Relaxed structures: Be5Pd

Biaxial strain was applied to Be5Pd in the (110) plane. Positive strain is tensile. The atoms and the rest of the lattice relaxed, so that the only stress is the imposed one.

Be5Pd (F-43m), -1% biaxial strain in the (110) plane, relaxed in PBE (VASP):
{"group": "Imm2", "cell": {"a": 4.193, "b": 4.251, "c": 5.93}, "sites": [["Be", "2b", 0, 0.5, 0.7507], ["Be", "4c", 0.2499, 0, 0.6243], ["Be", "4d", 0, 0.2495, 0.375], ["Pd", "2a", 0, 0, 0.0005]]}

Be5Pd (F-43m), -0.5% biaxial strain in the (110) plane, relaxed in PBE (VASP):
{"group": "Imm2", "cell": {"a": 4.214, "b": 4.243, "c": 5.96}, "sites": [["Be", "2b", 0, 0.5, 0.7503], ["Be", "4c", 0.2497, 0, 0.6246], ["Be", "4d", 0, 0.2495, 0.3751], ["Pd", "2a", 0, 0, 0.0003]]}

Be5Pd (F-43m), +0.5% biaxial strain in the (110) plane, relaxed in PBE (VASP):
{"group": "Imm2", "cell": {"a": 4.228, "b": 4.257, "c": 6.02}, "sites": [["Be", "2b", 0, 0.5, 0.2496], ["Be", "4c", 0.2497, 0, 0.3753], ["Be", "4d", 0, 0.2494, 0.6251], ["Pd", "2a", 0, 0, 0.9997]]}

Be5Pd (F-43m), +1% biaxial strain in the (110) plane, relaxed in PBE (VASP):
{"group": "Imm2", "cell": {"a": 4.22, "b": 4.278, "c": 6.05}, "sites": [["Be", "2b", 0, 0.5, 0.7508], ["Be", "4c", 0.2497, 0, 0.6247], ["Be", "4d", 0, 0.2493, 0.3746], ["Pd", "2a", 0, 0, 0.0006]]}

Be5Pd (F-43m), +1% biaxial strain in the (110) plane, other dimensions held, relaxed in PBE (VASP):
{"group": "Imm2", "cell": {"a": 4.235, "b": 4.278, "c": 6.05}, "sites": [["Be", "2b", 0, 0.5, 0.7505], ["Be", "4c", 0.2497, 0, 0.6247], ["Be", "4d", 0, 0.2494, 0.3748], ["Pd", "2a", 0, 0, 0.0005]]}
